Relaxed structures: Ga5P2As2Sb

Films of Ga5P2As2Sb with (11-20) faces were cut to different thicknesses. Each has the bulk's composition, and bare surfaces. Indices refer to the conventional cell of the ordered crystal (R3m). The in-plane lattice was held at the bulk's, and all atoms relaxed.

Ga5P2As2Sb (R3m), relaxed in PBE (VASP):
{"group": "R3m", "cell": {"a": 4.062, "c": 49.858}, "sites": [["As", "3a", 0, 0, 0.0501], ["As", "3a", 0, 0, 0.4499], ["Ga", "3a", 0, 0, 0.0001], ["Ga", "3a", 0, 0, 0.1958], ["Ga", "3a", 0, 0, 0.4001], ["Ga", "3a", 0, 0, 0.6045], ["Ga", "3a", 0, 0, 0.7999], ["P", "3a", 0, 0, 0.6521], ["P", "3a", 0, 0, 0.8479], ["Sb", "3a", 0, 0, 0.2496]]}

The (11-20) surface of Ga5P2As2Sb (R3m), 4.1 Å film, relaxed in PBE (VASP):
20
Lattice="16.7839 -0.0001 0 -0.9831 6.9667 0 0 0 15.031" pbc="T T F"
Sb 4.091 1.583 5.973
As 11.011 0.196 6.245
As 13.972 2.982 6.256
P 7.12 4.424 6.445
P 0.113 5.699 6.431
Ga 13.181 0.848 7.22
Ga 6.371 2.306 7.184
Ga 2.223 6.37 7.238
Ga 16.131 3.624 7.259
Ga 9.232 5.059 7.261
Ga 16.623 0.14 7.772
Ga 9.724 1.575 7.77
Ga 2.714 2.887 7.793
Ga 12.689 4.332 7.811
Ga 5.88 5.789 7.847
P 7.611 0.941 8.586
P 0.604 2.216 8.599
As 10.519 3.68 8.786
As 13.481 6.465 8.775
Sb 3.6 5.067 9.058

The (11-20) surface of Ga5P2As2Sb (R3m), 6.1 Å film, relaxed in PBE (VASP):
30
Lattice="16.7839 -0.0001 0 -0.9831 6.9667 0 0 0 17.0619" pbc="T T F"
Sb 3.924 1.836 6.027
As 10.814 0.384 6.262
As 13.84 3.149 6.263
P 7.024 4.518 6.402
P -0.11 5.881 6.403
Ga 2.158 6.385 6.751
Ga 13.157 0.857 6.874
Ga 6.426 2.276 6.907
Ga 16.156 3.633 6.948
Ga 9.258 5.043 6.893
P 7.596 0.913 8.531
Ga 10.008 1.213 8.531
P 0.58 2.263 8.531
Ga 3 2.478 8.531
As 10.542 3.681 8.531
Ga 13.043 3.983 8.531
Sb 3.611 5.072 8.531
Ga 6.285 5.434 8.531
As 13.447 6.474 8.531
Ga -0.84 6.808 8.531
Ga 16.156 3.633 10.114
Ga 13.157 0.857 10.188
Ga 6.426 2.276 10.155
Ga 9.258 5.043 10.169
Ga 2.158 6.385 10.311
P 7.024 4.518 10.659
P -0.11 5.881 10.658
As 10.814 0.384 10.8
As 13.84 3.149 10.799
Sb 3.924 1.836 11.035

The (11-20) surface of Ga5P2As2Sb (R3m), 8.1 Å film, relaxed in PBE (VASP):
40
Lattice="16.7839 -0.0001 0 -0.9831 6.9667 0 0 0 19.0929" pbc="T T F"
Sb 3.963 1.807 5.863
As 10.852 0.361 6.236
As 13.813 3.157 6.251
P -0.11 5.884 6.437
P 6.986 4.537 6.466
Ga 2.144 6.459 6.822
Ga 13.148 0.896 6.984
Ga 6.361 2.306 7.009
Ga 9.205 5.085 7.012
Ga 16.083 3.67 7.068
Ga 2.904 2.588 8.233
Ga 9.957 1.287 8.387
Ga 12.936 4.069 8.413
Ga 6.193 5.52 8.5
Ga -0.863 6.873 8.482
P 7.574 0.966 8.566
P 0.537 2.313 8.564
As 10.467 3.728 8.605
Sb 3.537 5.128 8.606
As 13.437 6.516 8.6
As 10.958 0.245 10.488
Sb 4.028 1.645 10.487
As 13.929 3.033 10.492
P 7.083 4.45 10.527
P 0.045 5.797 10.529
Ga 6.685 2.036 10.593
Ga -0.371 3.389 10.611
Ga 13.427 0.586 10.68
Ga 9.466 4.77 10.706
Ga 2.413 6.071 10.86
Ga 16.574 0.186 12.025
Ga 9.696 1.601 12.081
Ga 12.657 4.379 12.109
Ga 5.869 5.79 12.084
Ga 2.635 2.976 12.27
P 7.478 1.053 12.627
P 0.382 2.401 12.656
As 13.322 6.64 12.842
As 10.36 3.844 12.857
Sb 3.471 5.291 13.23
